Relaxed structures: Ba2TiSnO6

Biaxial strain was applied to Ba2TiSnO6 in the (001) plane. Positive strain is tensile. The atoms and the rest of the lattice relaxed, so that the only stress is the imposed one.

Ba2TiSnO6 (P4/mmm), -0.5% biaxial strain in the (001) plane, relaxed in PBEsol (VASP):
{"group": "P4/mmm", "cell": {"a": 4.047, "c": 8.125}, "sites": [["Ba", "2h", 0.5, 0.5, 0.2424], ["O", "2e", 0, 0.5, 0.5], ["O", "2f", 0, 0.5, 0], ["O", "2g", 0, 0, 0.2404], ["Sn", "1b", 0, 0, 0.5], ["Ti", "1a", 0, 0, 0]]}

Ba2TiSnO6 (P4/mmm), +0.5% biaxial strain in the (001) plane, relaxed in PBEsol (VASP):
{"group": "P4/mmm", "cell": {"a": 4.088, "c": 8.071}, "sites": [["Ba", "2h", 0.5, 0.5, 0.2423], ["O", "2e", 0, 0.5, 0.5], ["O", "2f", 0, 0.5, 0], ["O", "2g", 0, 0, 0.2404], ["Sn", "1b", 0, 0, 0.5], ["Ti", "1a", 0, 0, 0]]}

Ba2TiSnO6 (P4/mmm), +1% biaxial strain in the (001) plane, relaxed in PBEsol (VASP):
{"group": "P4/mmm", "cell": {"a": 4.108, "c": 8.046}, "sites": [["Ba", "2h", 0.5, 0.5, 0.2423], ["O", "2e", 0, 0.5, 0.5], ["O", "2f", 0, 0.5, 0], ["O", "2g", 0, 0, 0.2405], ["Sn", "1b", 0, 0, 0.5], ["Ti", "1a", 0, 0, 0]]}

Ba2TiSnO6 (P4/mmm), +1% biaxial strain in the (001) plane, other dimensions held, relaxed in PBEsol (VASP):
{"group": "P4/mmm", "cell": {"a": 4.108, "c": 8.097}, "sites": [["Ba", "2h", 0.5, 0.5, 0.2422], ["O", "2e", 0, 0.5, 0.5], ["O", "2f", 0, 0.5, 0], ["O", "2g", 0, 0, 0.2403], ["Sn", "1b", 0, 0, 0.5], ["Ti", "1a", 0, 0, 0]]}
